Relaxed structures: ScBiSb2Te6

In ScBiSb2Te6, one Bi atom in 4 was replaced by Zn, Hf or Pb. All runs used one cell of 40 atoms, in which the atoms and the lattice relaxed.

ScBiSb2Te6 (R3m), relaxed in r2SCAN+D3(BJ):
{"group": "R3m", "cell": {"a": 4.262, "c": 62.174}, "sites": [["Bi", "3a", 0, 0, 0.8022], ["Sb", "3a", 0, 0, 0.3006], ["Sb", "3a", 0, 0, 0.6977], ["Sc", "3a", 0, 0, 0.1995], ["Te", "3a", 0, 0, 0.1075], ["Te", "3a", 0, 0, 0.392], ["Te", "3a", 0, 0, 0.5041], ["Te", "3a", 0, 0, 0.6069], ["Te", "3a", 0, 0, 0.8898], ["Te", "3a", 0, 0, 0.9998]]}

ScBiSb2Te6 (R3m), relaxed in rVV10:
{"group": "R3m", "cell": {"a": 4.35, "c": 61.89}, "sites": [["Bi", "3a", 0, 0, 0.8013], ["Sb", "3a", 0, 0, 0.2998], ["Sb", "3a", 0, 0, 0.6987], ["Sc", "3a", 0, 0, 0.1998], ["Te", "3a", 0, 0, 0.0001], ["Te", "3a", 0, 0, 0.1061], ["Te", "3a", 0, 0, 0.3938], ["Te", "3a", 0, 0, 0.5044], ["Te", "3a", 0, 0, 0.6056], ["Te", "3a", 0, 0, 0.8904]]}

ScBiSb2Te6 (R3m), relaxed in r2SCAN+rVV10:
{"group": "R3m", "cell": {"a": 4.266, "c": 62.249}, "sites": [["Bi", "3a", 0, 0, 0.8021], ["Sb", "3a", 0, 0, 0.3006], ["Sb", "3a", 0, 0, 0.6977], ["Sc", "3a", 0, 0, 0.1995], ["Te", "3a", 0, 0, 0.1075], ["Te", "3a", 0, 0, 0.392], ["Te", "3a", 0, 0, 0.504], ["Te", "3a", 0, 0, 0.6069], ["Te", "3a", 0, 0, 0.8898], ["Te", "3a", 0, 0, 0.9998]]}

ScBiSb2Te6 (R3m), relaxed in HSE06+D3(BJ):
{"group": "R3m", "cell": {"a": 4.187, "c": 59.671}, "sites": [["Bi", "3a", 0, 0, 0.8008], ["Sb", "3a", 0, 0, 0.3], ["Sb", "3a", 0, 0, 0.6988], ["Sc", "3a", 0, 0, 0.1999], ["Te", "3a", 0, 0, 0.0002], ["Te", "3a", 0, 0, 0.105], ["Te", "3a", 0, 0, 0.3942], ["Te", "3a", 0, 0, 0.504], ["Te", "3a", 0, 0, 0.6053], ["Te", "3a", 0, 0, 0.8917]]}

Zn substituting for Bi in ScBiSb2Te6 (R3m), 1 in 4, relaxed in r2SCAN+D3(BJ):
{"group": "R3m", "cell": {"a": 8.47, "c": 61.955}, "sites": [["Bi", "9b", 0.0034, 0.5017, 0.3042], ["Sb", "3a", 0, 0, 0.1977], ["Sb", "3a", 0, 0, 0.7997], ["Sb", "9b", 0.1667, 0.3334, 0.1329], ["Sb", "9b", 0.1668, 0.3336, 0.531], ["Sc", "3a", 0, 0, 0.6995], ["Sc", "9b", 0.1675, 0.335, 0.0337], ["Te", "3a", 0, 0, 0.0056], ["Te", "3a", 0, 0, 0.1055], ["Te", "3a", 0, 0, 0.3916], ["Te", "3a", 0, 0, 0.4991], ["Te", "3a", 0, 0, 0.6087], ["Te", "3a", 0, 0, 0.8918], ["Te", "9b", 0, 0.5, 0.8923], ["Te", "9b", 0.003, 0.5015, 0.0054], ["Te", "9b", 0.0064, 0.5032, 0.609], ["Te", "9b", 0.1668, 0.3337, 0.8326], ["Te", "9b", 0.1669, 0.3339, 0.4389], ["Te", "9b", 0.167, 0.3341, 0.7247], ["Zn", "3a", 0, 0, 0.2866]]}

Zn substituting for Bi in ScBiSb2Te6 (R3m), 1 in 4, relaxed in rVV10:
{"group": "R3m", "cell": {"a": 8.649, "c": 61.929}, "sites": [["Bi", "9b", 0.0035, 0.5018, 0.3033], ["Sb", "3a", 0, 0, 0.1987], ["Sb", "3a", 0, 0, 0.7992], ["Sb", "9b", 0, 0.5, 0.7992], ["Sb", "9b", 0.1668, 0.3336, 0.5322], ["Sc", "3a", 0, 0, 0.6995], ["Sc", "9b", 0.1675, 0.3351, 0.0337], ["Te", "3a", 0, 0, 0.0056], ["Te", "3a", 0, 0, 0.1046], ["Te", "3a", 0, 0, 0.3916], ["Te", "3a", 0, 0, 0.4996], ["Te", "3a", 0, 0, 0.6072], ["Te", "3a", 0, 0, 0.8935], ["Te", "9b", 0, 0.5, 0.894], ["Te", "9b", 0.0027, 0.5014, 0.0055], ["Te", "9b", 0.0058, 0.5029, 0.6077], ["Te", "9b", 0.1669, 0.3337, 0.8331], ["Te", "9b", 0.1669, 0.3338, 0.438], ["Te", "9b", 0.1671, 0.3343, 0.7247], ["Zn", "3a", 0, 0, 0.286]]}

Zn substituting for Bi in ScBiSb2Te6 (R3m), 1 in 4, relaxed in r2SCAN+rVV10:
{"group": "R3m", "cell": {"a": 8.479, "c": 62.015}, "sites": [["Bi", "9b", 0.0033, 0.5017, 0.3042], ["Sb", "3a", 0, 0, 0.1977], ["Sb", "3a", 0, 0, 0.7997], ["Sb", "9b", 0.1667, 0.3334, 0.133], ["Sb", "9b", 0.1668, 0.3336, 0.531], ["Sc", "3a", 0, 0, 0.6994], ["Sc", "9b", 0.1675, 0.335, 0.0337], ["Te", "3a", 0, 0, 0.0055], ["Te", "3a", 0, 0, 0.1055], ["Te", "3a", 0, 0, 0.3916], ["Te", "3a", 0, 0, 0.4991], ["Te", "3a", 0, 0, 0.6087], ["Te", "3a", 0, 0, 0.8919], ["Te", "9b", 0, 0.5, 0.8923], ["Te", "9b", 0.0031, 0.5015, 0.0054], ["Te", "9b", 0.0062, 0.5031, 0.609], ["Te", "9b", 0.1668, 0.3337, 0.8326], ["Te", "9b", 0.1669, 0.3338, 0.4389], ["Te", "9b", 0.167, 0.334, 0.7247], ["Zn", "3a", 0, 0, 0.2866]]}

Zn substituting for Bi in ScBiSb2Te6 (R3m), 1 in 4, relaxed in HSE06+D3(BJ):
{"group": "R3m", "cell": {"a": 8.306, "c": 59.658}, "sites": [["Bi", "9b", 0.0013, 0.5007, 0.3021], ["Sb", "3a", 0, 0, 0.1985], ["Sb", "3a", 0, 0, 0.7991], ["Sb", "9b", 0, 0.5, 0.7993], ["Sb", "9b", 0.1669, 0.3339, 0.5324], ["Sc", "3a", 0, 0, 0.6984], ["Sc", "9b", 0.1675, 0.3349, 0.0336], ["Te", "3a", 0, 0, 0.0049], ["Te", "3a", 0, 0, 0.1043], ["Te", "3a", 0, 0, 0.3929], ["Te", "3a", 0, 0, 0.4998], ["Te", "3a", 0, 0, 0.6056], ["Te", "3a", 0, 0, 0.8945], ["Te", "9b", 0.0005, 0.5003, 0.4998], ["Te", "9b", 0.0013, 0.5007, 0.8945], ["Te", "9b", 0.003, 0.5015, 0.3922], ["Te", "9b", 0.011, 0.5055, 0.004], ["Te", "9b", 0.1668, 0.3336, 0.4376], ["Te", "9b", 0.169, 0.338, 0.9406], ["Zn", "3a", 0, 0, 0.2937]]}

Hf substituting for Bi in ScBiSb2Te6 (R3m), 1 in 4, spin-polarized, relaxed in r2SCAN+D3(BJ):
{"group": "R3m", "cell": {"a": 8.486, "c": 62.139}, "sites": [["Bi", "9b", 0.0003, 0.5002, 0.3003], ["Hf", "3a", 0, 0, 0.3076], ["Sb", "3a", 0, 0, 0.1972], ["Sb", "3a", 0, 0, 0.8001], ["Sb", "9b", 0.1667, 0.3334, 0.1342], ["Sb", "9b", 0.167, 0.334, 0.5316], ["Sc", "3a", 0, 0, 0.6989], ["Sc", "9b", 0.0016, 0.5008, 0.699], ["Te", "3a", 0, 0, 0.0032], ["Te", "3a", 0, 0, 0.1069], ["Te", "3a", 0, 0, 0.3893], ["Te", "3a", 0, 0, 0.5], ["Te", "3a", 0, 0, 0.6053], ["Te", "3a", 0, 0, 0.8927], ["Te", "9b", 0.0012, 0.5006, 0.1067], ["Te", "9b", 0.0012, 0.5006, 0.4998], ["Te", "9b", 0.0021, 0.501, 0.8922], ["Te", "9b", 0.0022, 0.5011, 0.3894], ["Te", "9b", 0.0091, 0.5046, 0.003], ["Te", "9b", 0.1838, 0.3675, 0.9435]]}

Hf substituting for Bi in ScBiSb2Te6 (R3m), 1 in 4, spin-polarized, relaxed in rVV10:
{"group": "R3m", "cell": {"a": 8.659, "c": 61.937}, "sites": [["Bi", "9b", 0.001, 0.5005, 0.2995], ["Hf", "3a", 0, 0, 0.308], ["Sb", "3a", 0, 0, 0.1976], ["Sb", "3a", 0, 0, 0.7988], ["Sb", "9b", 0.1667, 0.3334, 0.1334], ["Sb", "9b", 0.1671, 0.3343, 0.5328], ["Sc", "3a", 0, 0, 0.6993], ["Sc", "9b", 0.002, 0.501, 0.6992], ["Te", "3a", 0, 0, 0.0036], ["Te", "3a", 0, 0, 0.1056], ["Te", "3a", 0, 0, 0.3897], ["Te", "3a", 0, 0, 0.5002], ["Te", "3a", 0, 0, 0.6039], ["Te", "3a", 0, 0, 0.8945], ["Te", "9b", 0.0016, 0.5008, 0.5], ["Te", "9b", 0.0019, 0.5009, 0.1053], ["Te", "9b", 0.0023, 0.5012, 0.3898], ["Te", "9b", 0.0031, 0.5015, 0.8938], ["Te", "9b", 0.0092, 0.5046, 0.0031], ["Te", "9b", 0.1849, 0.3699, 0.9426]]}

Hf substituting for Bi in ScBiSb2Te6 (R3m), 1 in 4, spin-polarized, relaxed in r2SCAN+rVV10:
{"group": "R3m", "cell": {"a": 8.495, "c": 62.22}, "sites": [["Bi", "9b", 0.1669, 0.3338, 0.5331], ["Hf", "3a", 0, 0, 0.1924], ["Sb", "3a", 0, 0, 0.3028], ["Sb", "3a", 0, 0, 0.6999], ["Sb", "9b", 0.0001, 0.5, 0.6992], ["Sb", "9b", 0.0006, 0.5003, 0.3017], ["Sc", "3a", 0, 0, 0.8011], ["Sc", "9b", 0.1675, 0.335, 0.1344], ["Te", "3a", 0, 0, 0], ["Te", "3a", 0, 0, 0.1107], ["Te", "3a", 0, 0, 0.3931], ["Te", "3a", 0, 0, 0.4968], ["Te", "3a", 0, 0, 0.6073], ["Te", "3a", 0, 0, 0.8947], ["Te", "9b", 0.0344, 0.5172, 0.8898], ["Te", "9b", 0.1672, 0.3344, 0.3335], ["Te", "9b", 0.1672, 0.3345, 0.7267], ["Te", "9b", 0.1677, 0.3354, 0.9411], ["Te", "9b", 0.1678, 0.3356, 0.4439], ["Te", "9b", 0.1712, 0.3425, 0.8304]]}

Hf substituting for Bi in ScBiSb2Te6 (R3m), 1 in 4, spin-polarized, relaxed in HSE06+D3(BJ):
{"group": "R3m", "cell": {"a": 8.331, "c": 59.754}, "sites": [["Bi", "9b", 0.1676, 0.3351, 0.5341], ["Hf", "3a", 0, 0, 0.1931], ["Sb", "3a", 0, 0, 0.3023], ["Sb", "3a", 0, 0, 0.7008], ["Sb", "9b", 0.0002, 0.5001, 0.6998], ["Sb", "9b", 0.0011, 0.5006, 0.3006], ["Sc", "3a", 0, 0, 0.8007], ["Sc", "9b", 0.1676, 0.3353, 0.134], ["Te", "3a", 0, 0, 0.109], ["Te", "3a", 0, 0, 0.3947], ["Te", "3a", 0, 0, 0.4969], ["Te", "3a", 0, 0, 0.6051], ["Te", "3a", 0, 0, 0.8971], ["Te", "3a", 0, 0, 0.9997], ["Te", "9b", 0.0334, 0.5167, 0.892], ["Te", "9b", 0.1675, 0.3349, 0.7283], ["Te", "9b", 0.1676, 0.3353, 0.4421], ["Te", "9b", 0.1677, 0.3353, 0.3332], ["Te", "9b", 0.1684, 0.3367, 0.9391], ["Te", "9b", 0.1695, 0.339, 0.8304]]}

Pb substituting for Bi in ScBiSb2Te6 (R3m), 1 in 4, relaxed in r2SCAN+D3(BJ):
{"group": "R3m", "cell": {"a": 8.498, "c": 61.872}, "sites": [["Bi", "9b", 0.0038, 0.5019, 0.1984], ["Pb", "3a", 0, 0, 0.1965], ["Sb", "3a", 0, 0, 0.3024], ["Sb", "3a", 0, 0, 0.7003], ["Sb", "9b", 0.0002, 0.5001, 0.7002], ["Sb", "9b", 0.0007, 0.5003, 0.3023], ["Sc", "3a", 0, 0, 0.7997], ["Sc", "9b", 0.0015, 0.5008, 0.8001], ["Te", "3a", 0, 0, 0.0008], ["Te", "3a", 0, 0, 0.1089], ["Te", "3a", 0, 0, 0.3943], ["Te", "3a", 0, 0, 0.4953], ["Te", "3a", 0, 0, 0.608], ["Te", "3a", 0, 0, 0.8928], ["Te", "9b", 0, 0.5, 0.3943], ["Te", "9b", 0, 0.5, 0.0007], ["Te", "9b", 0.0025, 0.5012, 0.1089], ["Te", "9b", 0.004, 0.502, 0.4945], ["Te", "9b", 0.1668, 0.3336, 0.9412], ["Te", "9b", 0.168, 0.336, 0.2263]]}

Pb substituting for Bi in ScBiSb2Te6 (R3m), 1 in 4, relaxed in rVV10:
{"group": "R3m", "cell": {"a": 8.679, "c": 61.842}, "sites": [["Bi", "9b", 0.0035, 0.5018, 0.6993], ["Pb", "3a", 0, 0, 0.6972], ["Sb", "3a", 0, 0, 0.2009], ["Sb", "3a", 0, 0, 0.8014], ["Sb", "9b", 0.0004, 0.5002, 0.2008], ["Sb", "9b", 0.0009, 0.5004, 0.8013], ["Sc", "3a", 0, 0, 0.2995], ["Sc", "9b", 0.0016, 0.5008, 0.3], ["Te", "3a", 0, 0, 0.1065], ["Te", "3a", 0, 0, 0.3941], ["Te", "3a", 0, 0, 0.5004], ["Te", "3a", 0, 0, 0.6088], ["Te", "3a", 0, 0, 0.8952], ["Te", "3a", 0, 0, 0.9952], ["Te", "9b", 0.0001, 0.5, 0.5002], ["Te", "9b", 0.0026, 0.5013, 0.6088], ["Te", "9b", 0.0042, 0.5021, 0.9943], ["Te", "9b", 0.1667, 0.3334, 0.2286], ["Te", "9b", 0.1668, 0.3337, 0.4395], ["Te", "9b", 0.1675, 0.335, 0.7275]]}

Pb substituting for Bi in ScBiSb2Te6 (R3m), 1 in 4, relaxed in r2SCAN+rVV10:
{"group": "R3m", "cell": {"a": 8.507, "c": 61.933}, "sites": [["Bi", "9b", 0.1686, 0.3371, 0.1349], ["Pb", "3a", 0, 0, 0.8035], ["Sb", "3a", 0, 0, 0.2997], ["Sb", "3a", 0, 0, 0.6977], ["Sb", "9b", 0.1668, 0.3335, 0.6331], ["Sb", "9b", 0.167, 0.334, 0.0311], ["Sc", "3a", 0, 0, 0.2003], ["Sc", "9b", 0.1675, 0.3349, 0.5332], ["Te", "3a", 0, 0, 0.1071], ["Te", "3a", 0, 0, 0.3921], ["Te", "3a", 0, 0, 0.5046], ["Te", "3a", 0, 0, 0.6057], ["Te", "3a", 0, 0, 0.8911], ["Te", "3a", 0, 0, 0.9993], ["Te", "9b", 0.0003, 0.5001, 0.3922], ["Te", "9b", 0.0026, 0.5013, 0.107], ["Te", "9b", 0.1667, 0.3334, 0.9391], ["Te", "9b", 0.1667, 0.3334, 0.3327], ["Te", "9b", 0.1679, 0.3358, 0.2244], ["Te", "9b", 0.1687, 0.3374, 0.8387]]}

Pb substituting for Bi in ScBiSb2Te6 (R3m), 1 in 4, relaxed in HSE06+D3(BJ):
{"group": "R3m", "cell": {"a": 8.337, "c": 59.847}, "sites": [["Bi", "9b", 0.0033, 0.5017, 0.6996], ["Pb", "3a", 0, 0, 0.6974], ["Sb", "3a", 0, 0, 0.2008], ["Sb", "3a", 0, 0, 0.8016], ["Sb", "9b", 0.0003, 0.5001, 0.2006], ["Sb", "9b", 0.0007, 0.5003, 0.8014], ["Sc", "3a", 0, 0, 0.2992], ["Sc", "9b", 0.0012, 0.5006, 0.2999], ["Te", "3a", 0, 0, 0.1062], ["Te", "3a", 0, 0, 0.395], ["Te", "3a", 0, 0, 0.5003], ["Te", "3a", 0, 0, 0.6075], ["Te", "3a", 0, 0, 0.8954], ["Te", "3a", 0, 0, 0.9955], ["Te", "9b", 0.0027, 0.5014, 0.6074], ["Te", "9b", 0.0047, 0.5023, 0.9948], ["Te", "9b", 0.1667, 0.3334, 0.8336], ["Te", "9b", 0.1669, 0.3337, 0.2288], ["Te", "9b", 0.1669, 0.3338, 0.4393], ["Te", "9b", 0.1673, 0.3346, 0.7284]]}
